Relaxed structures: SrCaBr2

A uniaxial stress strained SrCaBr2 along [1-100]. Positive strain is tensile. Indices refer to the conventional cell of the ordered crystal (R-3m). The atoms and the rest of the lattice relaxed, so that the only stress is the imposed one.

SrCaBr2 (R-3m), relaxed in PBEsol (our DFT code):
{"group": "R-3m", "cell": {"a": 4.254, "c": 28.999}, "sites": [["Br", "6c", 0, 0, 0.3937], ["Ca", "3b", 0, 0, 0.5], ["Sr", "3a", 0, 0, 0]]}

SrCaBr2 (R-3m), relaxed in vdW-DF2 (VASP):
{"group": "R-3m", "cell": {"a": 4.415, "c": 30.418}, "sites": [["Br", "6c", 0, 0, 0.3922], ["Ca", "3b", 0, 0, 0.5], ["Sr", "3a", 0, 0, 0]]}

SrCaBr2 (R-3m), relaxed in HSE06 (our DFT code):
{"group": "R-3m", "cell": {"a": 4.43, "c": 31.148}, "sites": [["Br", "6c", 0, 0, 0.3861], ["Ca", "3b", 0, 0, 0.5], ["Sr", "3a", 0, 0, 0]]}

SrCaBr2 (R-3m), relaxed in BLYP (SIESTA) (doubtful: it relaxed to a cell whose proportions differ from the given one's by over 8%):
{"group": "R-3m", "cell": {"a": 4.3, "c": 31.274}, "sites": [["Br", "6c", 0, 0, 0.3923], ["Ca", "3b", 0, 0, 0.5], ["Sr", "3a", 0, 0, 0]]}

SrCaBr2 (R-3m), -3% uniaxial strain along [1-100], relaxed in r2SCAN (our DFT code):
{"group": "C2/m", "cell": {"a": 7.334, "b": 4.397, "c": 10.149, "beta": 103.55}, "sites": [["Br", "4i", 0.1033, 0.5, 0.8236], ["Ca", "2d", 0, 0.5, 0.5], ["Sr", "2a", 0, 0, 0]]}

SrCaBr2 (R-3m), -3% uniaxial strain along [1-100], relaxed in PBEsol (our DFT code):
{"group": "C2/m", "cell": {"a": 7.147, "b": 4.291, "c": 9.998, "beta": 103.43}, "sites": [["Br", "4i", 0.1007, 0.5, 0.8172], ["Ca", "2d", 0, 0.5, 0.5], ["Sr", "2a", 0, 0, 0]]}

SrCaBr2 (R-3m), -3% uniaxial strain along [1-100], relaxed in HSE06 (our DFT code):
{"group": "C2/m", "cell": {"a": 7.442, "b": 4.455, "c": 10.752, "beta": 103.04}, "sites": [["Br", "4i", 0.1095, 0.5, 0.8398], ["Ca", "2d", 0, 0.5, 0.5], ["Sr", "2a", 0, 0, 0]]}

SrCaBr2 (R-3m), -3% uniaxial strain along [1-100], relaxed in BLYP (SIESTA):
{"group": "C2/m", "cell": {"a": 7.224, "b": 4.364, "c": 10.706, "beta": 102.64}, "sites": [["Br", "4i", 0.1008, 0.5, 0.8215], ["Ca", "2d", 0, 0.5, 0.5], ["Sr", "2a", 0, 0, 0]]}

SrCaBr2 (R-3m), -1.5% uniaxial strain along [1-100], relaxed in r2SCAN (our DFT code):
{"group": "C2/m", "cell": {"a": 7.447, "b": 4.378, "c": 10.13, "beta": 104.0}, "sites": [["Br", "4i", 0.106, 0.5, 0.8244], ["Ca", "2d", 0, 0.5, 0.5], ["Sr", "2a", 0, 0, 0]]}

SrCaBr2 (R-3m), -1.5% uniaxial strain along [1-100], relaxed in PBEsol (our DFT code):
{"group": "C2/m", "cell": {"a": 7.258, "b": 4.271, "c": 9.987, "beta": 103.83}, "sites": [["Br", "4i", 0.1037, 0.5, 0.8181], ["Ca", "2d", 0, 0.5, 0.5], ["Sr", "2a", 0, 0, 0]]}

SrCaBr2 (R-3m), -1.5% uniaxial strain along [1-100], relaxed in HSE06 (our DFT code):
{"group": "C2/m", "cell": {"a": 7.557, "b": 4.441, "c": 10.739, "beta": 103.41}, "sites": [["Br", "4i", 0.1119, 0.5, 0.8409], ["Ca", "2d", 0, 0.5, 0.5], ["Sr", "2a", 0, 0, 0]]}

SrCaBr2 (R-3m), -1.5% uniaxial strain along [1-100], relaxed in BLYP (SIESTA):
{"group": "C2/m", "cell": {"a": 7.336, "b": 4.331, "c": 10.712, "beta": 102.98}, "sites": [["Br", "4i", 0.1045, 0.5, 0.8223], ["Ca", "2d", 0, 0.5, 0.5], ["Sr", "2a", 0, 0, 0]]}

SrCaBr2 (R-3m), +1.5% uniaxial strain along [1-100], relaxed in r2SCAN (our DFT code):
{"group": "C2/m", "cell": {"a": 7.674, "b": 4.355, "c": 10.076, "beta": 104.86}, "sites": [["Br", "4i", 0.1108, 0.5, 0.8265], ["Ca", "2d", 0, 0.5, 0.5], ["Sr", "2a", 0, 0, 0]]}

SrCaBr2 (R-3m), +1.5% uniaxial strain along [1-100], relaxed in PBEsol (our DFT code):
{"group": "C2/m", "cell": {"a": 7.479, "b": 4.241, "c": 9.95, "beta": 104.67}, "sites": [["Br", "4i", 0.1088, 0.5, 0.82], ["Ca", "2d", 0, 0.5, 0.5], ["Sr", "2a", 0, 0, 0]]}

SrCaBr2 (R-3m), +1.5% uniaxial strain along [1-100], relaxed in HSE06 (our DFT code):
{"group": "C2/m", "cell": {"a": 7.787, "b": 4.425, "c": 10.622, "beta": 104.24}, "sites": [["Br", "4i", 0.1155, 0.5, 0.8421], ["Ca", "2d", 0, 0.5, 0.5], ["Sr", "2a", 0, 0, 0]]}

SrCaBr2 (R-3m), +1.5% uniaxial strain along [1-100], relaxed in BLYP (SIESTA):
{"group": "C2/m", "cell": {"a": 7.559, "b": 4.271, "c": 10.718, "beta": 103.86}, "sites": [["Br", "4i", 0.1104, 0.5, 0.8238], ["Ca", "2d", 0, 0.5, 0.5], ["Sr", "2a", 0, 0, 0]]}

SrCaBr2 (R-3m), +3% uniaxial strain along [1-100], relaxed in r2SCAN (our DFT code):
{"group": "C2/m", "cell": {"a": 7.787, "b": 4.351, "c": 10.035, "beta": 105.27}, "sites": [["Br", "4i", 0.1129, 0.5, 0.8278], ["Ca", "2d", 0, 0.5, 0.5], ["Sr", "2a", 0, 0, 0]]}

SrCaBr2 (R-3m), +3% uniaxial strain along [1-100], relaxed in PBEsol (our DFT code):
{"group": "C2/m", "cell": {"a": 7.589, "b": 4.232, "c": 9.922, "beta": 105.07}, "sites": [["Br", "4i", 0.1111, 0.5, 0.821], ["Ca", "2d", 0, 0.5, 0.5], ["Sr", "2a", 0, 0, 0]]}

SrCaBr2 (R-3m), +3% uniaxial strain along [1-100], relaxed in vdW-DF2 (VASP):
{"group": "C2/m", "cell": {"a": 7.876, "b": 4.392, "c": 10.413, "beta": 105.04}, "sites": [["Br", "4i", 0.1119, 0.5, 0.8252], ["Ca", "2d", 0, 0.5, 0.5], ["Sr", "2a", 0, 0, 0]]}

SrCaBr2 (R-3m), +3% uniaxial strain along [1-100], relaxed in HSE06 (our DFT code):
{"group": "C2/m", "cell": {"a": 7.902, "b": 4.424, "c": 10.52, "beta": 104.69}, "sites": [["Br", "4i", 0.1168, 0.5, 0.8423], ["Ca", "2d", 0, 0.5, 0.5], ["Sr", "2a", 0, 0, 0]]}

SrCaBr2 (R-3m), +3% uniaxial strain along [1-100], relaxed in BLYP (SIESTA):
{"group": "C2/m", "cell": {"a": 7.671, "b": 4.242, "c": 10.718, "beta": 104.31}, "sites": [["Br", "4i", 0.113, 0.5, 0.8244], ["Ca", "2d", 0, 0.5, 0.5], ["Sr", "2a", 0, 0, 0]]}

SrCaBr2 (R-3m), +3% uniaxial strain along [1-100], other dimensions held, relaxed in r2SCAN (our DFT code):
{"group": "C2/m", "cell": {"a": 7.787, "b": 4.365, "c": 10.124, "beta": 104.86}, "sites": [["Br", "4i", 0.1139, 0.5, 0.8295], ["Ca", "2d", 0, 0.5, 0.5], ["Sr", "2a", 0, 0, 0]]}

SrCaBr2 (R-3m), +3% uniaxial strain along [1-100], other dimensions held, relaxed in PBEsol (our DFT code):
{"group": "C2/m", "cell": {"a": 7.589, "b": 4.254, "c": 9.991, "beta": 104.67}, "sites": [["Br", "4i", 0.1119, 0.5, 0.8225], ["Ca", "2d", 0, 0.5, 0.5], ["Sr", "2a", 0, 0, 0]]}

SrCaBr2 (R-3m), +3% uniaxial strain along [1-100], other dimensions held, relaxed in HSE06 (our DFT code):
{"group": "C2/m", "cell": {"a": 7.902, "b": 4.429, "c": 10.715, "beta": 104.23}, "sites": [["Br", "4i", 0.1183, 0.5, 0.8453], ["Ca", "2d", 0, 0.5, 0.5], ["Sr", "2a", 0, 0, 0]]}

SrCaBr2 (R-3m), +3% uniaxial strain along [1-100], other dimensions held, relaxed in BLYP (SIESTA):
{"group": "C2/m", "cell": {"a": 7.671, "b": 4.3, "c": 10.732, "beta": 103.78}, "sites": [["Br", "4i", 0.1135, 0.5, 0.8266], ["Ca", "2d", 0, 0.5, 0.5], ["Sr", "2a", 0, 0, 0]]}
